Relaxed structures: CdIn11Ga4As12Sb4

A second Cd atom was put on In sites at different distances from the first, in Cd-doped In3GaAs3Sb. All runs used one cell of 32 atoms, in which the atoms and the lattice relaxed.

CdIn11Ga4As12Sb4 (Cm), relaxed in r2SCAN:
{"group": "Cm", "cell": {"a": 15.069, "b": 17.014, "c": 8.686, "beta": 124.94}, "sites": [["As", "2a", 0.0082, 0.5, 0.0082], ["As", "2a", 0.0116, 0, 0.0174], ["As", "2a", 0.4972, 0.5, 0.4965], ["As", "2a", 0.4981, 0, 0.4954], ["As", "4b", 0.0088, 0.2486, 0.0101], ["As", "4b", 0.243, 0.3757, 0.0012], ["As", "4b", 0.2432, 0.1251, 0.0019], ["As", "4b", 0.4983, 0.2513, 0.4955], ["Cd", "2a", 0.3945, 0.5, 0.6537], ["Ga", "4b", 0.1207, 0.3744, 0.1102], ["Ga", "4b", 0.1226, 0.1238, 0.1148], ["In", "2a", 0.3731, 0, 0.1223], ["In", "2a", 0.3764, 0.5, 0.1272], ["In", "2a", 0.3863, 0, 0.638], ["In", "4b", 0.1211, 0.3743, 0.6293], ["In", "4b", 0.1217, 0.1232, 0.6294], ["In", "4b", 0.3727, 0.2505, 0.1221], ["In", "4b", 0.3869, 0.2551, 0.6394], ["Sb", "4b", 0.242, 0.3801, 0.4803], ["Sb", "4b", 0.2462, 0.1276, 0.4863]]}

CdIn11Ga4As12Sb4 (Cm), relaxed in PBEsol:
{"group": "Cm", "cell": {"a": 15.009, "b": 16.939, "c": 8.658, "beta": 124.98}, "sites": [["As", "2a", 0.0081, 0.5, 0.0085], ["As", "2a", 0.0109, 0, 0.0163], ["As", "2a", 0.4967, 0.5, 0.4966], ["As", "2a", 0.4981, 0, 0.4953], ["As", "4b", 0.0087, 0.2487, 0.0103], ["As", "4b", 0.2431, 0.3758, 0.0012], ["As", "4b", 0.2432, 0.1251, 0.0019], ["As", "4b", 0.4982, 0.2513, 0.4954], ["Cd", "2a", 0.3949, 0.5, 0.654], ["Ga", "4b", 0.1206, 0.3744, 0.1101], ["Ga", "4b", 0.1224, 0.1239, 0.1145], ["In", "2a", 0.3732, 0, 0.1221], ["In", "2a", 0.3764, 0.5, 0.1267], ["In", "2a", 0.3863, 0, 0.6383], ["In", "4b", 0.1214, 0.3742, 0.6294], ["In", "4b", 0.1219, 0.1231, 0.6296], ["In", "4b", 0.3727, 0.2506, 0.1219], ["In", "4b", 0.3869, 0.2553, 0.6395], ["Sb", "4b", 0.2424, 0.3808, 0.4808], ["Sb", "4b", 0.2462, 0.1276, 0.4864]]}

CdIn5Ga2As6Sb2 (P1), close pair, relaxed in r2SCAN:
32
Lattice="-4.9484 -0.0126 -7.139 7.4766 8.5253 -0.0233 7.448 -8.4999 -0.0332" pbc="T T T"
As 6.353 -2.109 -7.178
As 2.411 -4.28 -7.109
As 2.433 -0.001 -7.119
As 9.873 0.018 -7.07
As 6.366 2.134 -7.128
As 2.443 4.273 -7.089
Ga 1.242 -2.137 -6.4
Ga 1.255 2.129 -6.389
In 5.009 -4.237 -6.308
In -2.465 -0.026 -6.264
In 5.024 0.025 -6.286
Ga 8.705 2.126 -6.32
In 5.04 4.25 -6.28
Ga 1.264 6.399 -6.334
Sb 1.234 -2.038 -3.75
As 4.938 -4.27 -3.669
Sb 8.719 -2.159 -3.716
Sb 1.231 2.044 -3.738
Sb 8.825 2.177 -3.686
As -2.484 -0.013 -3.645
As 4.989 0.015 -3.626
As 5.004 4.261 -3.618
In 3.821 -2.128 -2.687
In 3.803 2.14 -2.66
In 3.863 6.413 -2.655
Cd 3.904 -6.409 -2.577
In 7.311 -4.305 -2.613
In 7.397 0.042 -2.627
In 7.404 4.314 -2.596
Cd -0.18 0.006 -2.458
As 3.821 -2.129 -0.04
As 3.823 2.128 -0.014

CdIn5Ga2As6Sb2 (P1), close pair, relaxed in PBEsol:
32
Lattice="-4.93 -0.0121 -7.1113 7.445 8.4906 -0.0211 7.4172 -8.466 -0.0304" pbc="T T T"
As 2.401 -4.264 -7.079
As 6.322 -2.1 -7.145
As 2.422 -0.002 -7.09
As 6.336 2.126 -7.104
As 2.433 4.256 -7.058
As 9.834 0.019 -7.04
Ga 1.238 -2.129 -6.376
Ga 1.251 2.121 -6.366
In 4.984 -4.22 -6.283
In 4.998 0.025 -6.261
Ga 8.67 2.119 -6.293
In 5.014 4.233 -6.254
Ga 1.259 6.372 -6.308
In -2.455 -0.025 -6.241
As 4.908 -4.265 -3.651
Sb 8.681 -2.151 -3.695
Sb 1.225 -2.017 -3.731
Sb 1.216 2.023 -3.72
Sb 8.8 2.17 -3.663
As -2.47 -0.004 -3.626
As 4.965 0.016 -3.611
As 4.983 4.245 -3.603
In 3.802 -2.122 -2.675
Cd 3.887 -6.387 -2.562
In 7.278 -4.291 -2.602
In 7.366 0.046 -2.616
In 3.78 2.134 -2.65
In 7.377 4.298 -2.584
In 3.846 6.39 -2.641
Cd -0.182 0.002 -2.443
As 3.804 -2.121 -0.038
As 3.805 2.119 -0.013

CdIn5Ga2As6Sb2 (Cm), middle pair, relaxed in r2SCAN:
{"group": "Cm", "cell": {"a": 14.981, "b": 16.975, "c": 8.682, "beta": 124.61}, "sites": [["As", "2a", 0.0091, 0.5, 0.0089], ["As", "2a", 0.0127, 0, 0.0187], ["As", "2a", 0.497, 0, 0.4904], ["As", "2a", 0.4979, 0.5, 0.4951], ["As", "4b", 0.0084, 0.2504, 0.0111], ["As", "4b", 0.2417, 0.1236, 0.0015], ["As", "4b", 0.2456, 0.3751, 0.0026], ["As", "4b", 0.4978, 0.2494, 0.4929], ["Cd", "2a", 0.3731, 0, 0.1186], ["Cd", "2a", 0.3958, 0.5, 0.6569], ["Ga", "4b", 0.121, 0.3767, 0.107], ["Ga", "4b", 0.1224, 0.1257, 0.1134], ["In", "2a", 0.3763, 0.5, 0.126], ["In", "2a", 0.3898, 0, 0.6422], ["In", "4b", 0.1209, 0.1251, 0.6341], ["In", "4b", 0.121, 0.3767, 0.6328], ["In", "4b", 0.3702, 0.2476, 0.1199], ["In", "4b", 0.3877, 0.254, 0.642], ["Sb", "4b", 0.2422, 0.3802, 0.4787], ["Sb", "4b", 0.245, 0.1267, 0.4858]]}

CdIn5Ga2As6Sb2 (Cm), middle pair, relaxed in PBEsol:
{"group": "Cm", "cell": {"a": 14.946, "b": 16.862, "c": 8.652, "beta": 124.57}, "sites": [["As", "2a", 0.0082, 0.5, 0.0094], ["As", "2a", 0.0128, 0, 0.0199], ["As", "2a", 0.4961, 0, 0.4875], ["As", "2a", 0.4973, 0.5, 0.495], ["As", "4b", 0.0084, 0.2503, 0.0119], ["As", "4b", 0.2422, 0.1229, 0.0019], ["As", "4b", 0.2455, 0.3752, 0.0027], ["As", "4b", 0.4977, 0.2495, 0.492], ["Cd", "2a", 0.3731, 0, 0.1179], ["Cd", "2a", 0.3974, 0.5, 0.6595], ["Ga", "4b", 0.1203, 0.3767, 0.1058], ["Ga", "4b", 0.1222, 0.1258, 0.1129], ["In", "2a", 0.3761, 0.5, 0.1258], ["In", "2a", 0.3906, 0, 0.6429], ["In", "4b", 0.1211, 0.3768, 0.6335], ["In", "4b", 0.1214, 0.1249, 0.6346], ["In", "4b", 0.3701, 0.2475, 0.1192], ["In", "4b", 0.3885, 0.2548, 0.6428], ["Sb", "4b", 0.2418, 0.3813, 0.4783], ["Sb", "4b", 0.2451, 0.1271, 0.4855]]}

CdIn5Ga2As6Sb2 (Cm), far pair, relaxed in r2SCAN:
{"group": "Cm", "cell": {"a": 14.995, "b": 16.936, "c": 8.691, "beta": 124.52}, "sites": [["As", "2a", 0.0107, 0.5, 0.0146], ["As", "2a", 0.0109, 0, 0.015], ["As", "2a", 0.496, 0, 0.4935], ["As", "2a", 0.4961, 0.5, 0.4935], ["As", "4b", 0.0088, 0.25, 0.01], ["As", "4b", 0.2424, 0.3756, 0.9997], ["As", "4b", 0.2424, 0.1244, 0.9997], ["As", "4b", 0.4979, 0.25, 0.4937], ["Cd", "2a", 0.3927, 0, 0.6532], ["Cd", "2a", 0.3931, 0.5, 0.6536], ["Ga", "4b", 0.1215, 0.3756, 0.113], ["Ga", "4b", 0.1216, 0.1244, 0.1132], ["In", "2a", 0.3752, 0, 0.1247], ["In", "2a", 0.3752, 0.5, 0.1247], ["In", "4b", 0.1207, 0.3762, 0.6288], ["In", "4b", 0.1209, 0.1238, 0.6288], ["In", "4b", 0.3721, 0.25, 0.1214], ["In", "4b", 0.3871, 0.2501, 0.6414], ["Sb", "4b", 0.2448, 0.3775, 0.4819], ["Sb", "4b", 0.2449, 0.1228, 0.482]]}
